Relaxed structures: InGaAs2

Films of InGaAs2 with (11-20) faces were cut to different thicknesses. Each has the bulk's composition, and bare surfaces. Indices refer to the conventional cell of the ordered crystal (R3m). On the cubic axes of the simpler crystal in which Ga and In aren't told apart, (11-20) is of the type {110}. The in-plane lattice was held at the bulk's, and all atoms relaxed.

The (11-20) surface of InGaAs2 (R3m), 6.2 Å film, relaxed in PBEsol (GPAW):
12
Lattice="7.2232 0 0 -2.3962 6.7958 0 0 0 17.1603" pbc="T T F"
As 1.137 4.152 6.174
As 6.144 0.903 6.34
In 1.39 6.664 6.82
Ga -1.007 3.282 6.957
Ga 6.997 0.176 8.58
As 2.155 0.92 8.58
In 2.176 3.552 8.58
As 4.712 4.427 8.58
Ga -1.007 3.282 10.203
In 1.39 6.664 10.34
As 6.144 0.903 10.821
As 1.137 4.152 10.987
